Relaxed structures: Ge2Si5C

One point defect at a time was put into Ge2Si5C: Ge-on-Si antisite (site 2 of 5); C-on-Si antisite (site 4 of 5). The perfect cell has 32 atoms. Its lattice was held, and the atoms relaxed.

Ge2Si5C (P3m1), relaxed in r2SCAN (VASP):
{"group": "P3m1", "cell": {"a": 3.715, "c": 12.287}, "sites": [["C", "1a", 0, 0, 0.1637], ["Ge", "1c", "2/3", "1/3", 0.1135], ["Ge", "1c", "2/3", "1/3", 0.5851], ["Si", "1a", 0, 0, 0.3203], ["Si", "1b", "1/3", "2/3", 0.6581], ["Si", "1b", "1/3", "2/3", 0.85], ["Si", "1c", "2/3", "1/3", 0.3915], ["Si", "1c", "2/3", "1/3", 0.9178]]}

A neutral Ge-on-Si antisite (site 2 of 5) in Ge2Si5C (P3m1), 32-atom cell, relaxed in r2SCAN (VASP):
{"group": "P3m1", "cell": {"a": 7.431, "c": 12.287}, "sites": [["C", "1b", "1/3", "2/3", 0.1633], ["C", "3d", 0.3341, 0.167, 0.1632], ["Ge", "1a", 0, 0, 0.1134], ["Ge", "1a", 0, 0, 0.3924], ["Ge", "1a", 0, 0, 0.5887], ["Ge", "3d", 0.5001, 0.0002, 0.5849], ["Ge", "3d", 0.5001, 0.0003, 0.1132], ["Si", "1a", 0, 0, 0.9177], ["Si", "1b", "1/3", "2/3", 0.3197], ["Si", "1c", "2/3", "1/3", 0.658], ["Si", "1c", "2/3", "1/3", 0.8499], ["Si", "3d", 0.0002, 0.5001, 0.3912], ["Si", "3d", 0.1669, 0.3338, 0.8504], ["Si", "3d", 0.1674, 0.3347, 0.6586], ["Si", "3d", 0.3367, 0.1684, 0.3195], ["Si", "3d", 0.5001, 0.0002, 0.9179]]}

A neutral Ge-on-Si antisite (site 2 of 5) in Ge2Si5C (P3m1), 32-atom cell, relaxed in PBEsol (VASP):
{"group": "P3m1", "cell": {"a": 7.416, "c": 12.281}, "sites": [["C", "1b", "1/3", "2/3", 0.1622], ["C", "3d", 0.3344, 0.1672, 0.1623], ["Ge", "1a", 0, 0, 0.1144], ["Ge", "1a", 0, 0, 0.3921], ["Ge", "1a", 0, 0, 0.5881], ["Ge", "3d", 0.5001, 0.0002, 0.5845], ["Ge", "3d", 0.5002, 0.0005, 0.1143], ["Si", "1a", 0, 0, 0.9186], ["Si", "1b", "1/3", "2/3", 0.3185], ["Si", "1c", "2/3", "1/3", 0.6586], ["Si", "1c", "2/3", "1/3", 0.8502], ["Si", "3d", 0.0004, 0.5002, 0.391], ["Si", "3d", 0.1669, 0.3339, 0.8507], ["Si", "3d", 0.1674, 0.3348, 0.6592], ["Si", "3d", 0.337, 0.1685, 0.3183], ["Si", "3d", 0.5001, 0.0002, 0.919]]}

A neutral C-on-Si antisite (site 4 of 5) in Ge2Si5C (P3m1), 32-atom cell, relaxed in r2SCAN (VASP):
{"group": "P3m1", "cell": {"a": 7.431, "c": 12.287}, "sites": [["C", "1a", 0, 0, 0.8511], ["C", "1c", "2/3", "1/3", 0.1585], ["C", "3d", 0.165, 0.3301, 0.1632], ["Ge", "1b", "1/3", "2/3", 0.1127], ["Ge", "1b", "1/3", "2/3", 0.5835], ["Ge", "3d", 0.3241, 0.1621, 0.1085], ["Ge", "3d", 0.325, 0.1625, 0.5917], ["Si", "1a", 0, 0, 0.6848], ["Si", "1b", "1/3", "2/3", 0.3898], ["Si", "1b", "1/3", "2/3", 0.9169], ["Si", "1c", "2/3", "1/3", 0.3196], ["Si", "3d", 0.0002, 0.5001, 0.8501], ["Si", "3d", 0.0014, 0.5007, 0.6584], ["Si", "3d", 0.1659, 0.3318, 0.32], ["Si", "3d", 0.2961, 0.1481, 0.9082], ["Si", "3d", 0.3311, 0.1655, 0.3941]]}

A neutral C-on-Si antisite (site 4 of 5) in Ge2Si5C (P3m1), 32-atom cell, relaxed in PBEsol (VASP):
{"group": "P3m1", "cell": {"a": 7.416, "c": 12.281}, "sites": [["C", "1a", 0, 0, 0.8514], ["C", "1c", "2/3", "1/3", 0.1572], ["C", "3d", 0.1648, 0.3296, 0.1622], ["Ge", "1b", "1/3", "2/3", 0.1138], ["Ge", "1b", "1/3", "2/3", 0.5828], ["Ge", "3d", 0.3239, 0.1619, 0.5915], ["Ge", "3d", 0.3241, 0.1621, 0.1091], ["Si", "1a", 0, 0, 0.6866], ["Si", "1b", "1/3", "2/3", 0.3892], ["Si", "1b", "1/3", "2/3", 0.9178], ["Si", "1c", "2/3", "1/3", 0.318], ["Si", "3d", 0.0013, 0.5007, 0.6591], ["Si", "3d", 0.1657, 0.3314, 0.3188], ["Si", "3d", 0.2945, 0.1473, 0.9087], ["Si", "3d", 0.3314, 0.1657, 0.3942], ["Si", "3d", 0.5003, 0.0007, 0.8508]]}
